Relaxed structures: LuYAl2O6

In LuYAl2O6, every Y atom was replaced by Sc or Bi. Each began in the structure of LuYAl2O6, and the atoms and the lattice relaxed within its symmetry.

LuBiAl2O6 (Fm-3m), held on the lattice of LuYAl2O6, relaxed in PBEsol (VASP):
{"group": "Fm-3m", "cell": {"a": 7.315}, "sites": [["Al", "8c", 0.25, 0.25, 0.25], ["Bi", "4a", 0, 0, 0], ["Lu", "4b", 0, 0, 0.5], ["O", "24d", 0, 0.25, 0.25]]}
